Relaxed structures: Rh3Co7

The amount of Ni in Rh3Co7 was varied, by putting it in place of one Rh atom (site 1 of 2) in cells of 30 and 20 atoms. In each cell the atoms and the lattice relaxed.

Ni substituting for Rh (site 1 of 2) in Rh3Co7 (P-6m2), 11.1% Ni, spin-polarized, relaxed in PBEsol:
{"group": "P31m", "cell": {"a": 4.427, "c": 20.279}, "sites": [["Co", "1a", 0, 0, 0.0005], ["Co", "1a", 0, 0, 0.3955], ["Co", "1a", 0, 0, 0.6035], ["Co", "2b", "1/3", "2/3", 0.0017], ["Co", "2b", "1/3", "2/3", 0.3946], ["Co", "2b", "1/3", "2/3", 0.6034], ["Co", "3c", 0, 0.6661, 0.9058], ["Co", "3c", 0, 0.6667, 0.6977], ["Co", "3c", 0, 0.6713, 0.3007], ["Co", "3c", 0, 0.6719, 0.0965], ["Ni", "1a", 0, 0, 0.1984], ["Rh", "1a", 0, 0, 0.8021], ["Rh", "2b", "1/3", "2/3", 0.1983], ["Rh", "2b", "1/3", "2/3", 0.8021], ["Rh", "3c", 0, 0.6664, 0.4992]]}

Ni substituting for Rh (site 1 of 2) in Rh3Co7 (P-6m2), 16.7% Ni, spin-polarized, relaxed in PBEsol:
20
Lattice="2.5557 0 0 -1.2778 2.2133 0 0 0 40.4037" pbc="T T T"
Co 0 0 0.033
Co 0 1.476 1.97
Rh 0 0 4.072
Co 0 1.476 6.187
Co 0 0 8.102
Rh 0 1.476 10.213
Co 0 0 12.326
Co 0 1.476 14.232
Ni 0 0 16.194
Co 0 1.476 18.145
Co 0 0 20.072
Co 0 1.476 22.009
Rh 0 0 24.11
Co 0 1.476 26.226
Co 0 0 28.142
Rh 0 1.476 30.254
Co 0 0 32.367
Co 0 1.476 34.282
Rh 0 0 36.398
Co 0 1.476 38.5
